Relaxed structures: MgZnO2

In MgZnO2, every Zn atom was replaced by Co, Cu or Sn. Each began in the structure of MgZnO2, and the atoms and the lattice relaxed within its symmetry.

MgSnO2 (R-3m), unstable to distortion according to a learned potential, relaxed in PBEsol (VASP):
{"group": "R-3m", "cell": {"a": 3.189, "c": 17.027}, "sites": [["Mg", "3b", 0, 0, 0.5], ["O", "6c", 0, 0, 0.2325], ["Sn", "3a", 0, 0, 0]]}

MgSnO2 (R-3m), held on the lattice of MgZnO2, relaxed in PBEsol (VASP):
{"group": "R-3m", "cell": {"a": 3.007, "c": 14.62}, "sites": [["Mg", "3b", 0, 0, 0.5], ["O", "6c", 0, 0, 0.229], ["Sn", "3a", 0, 0, 0]]}
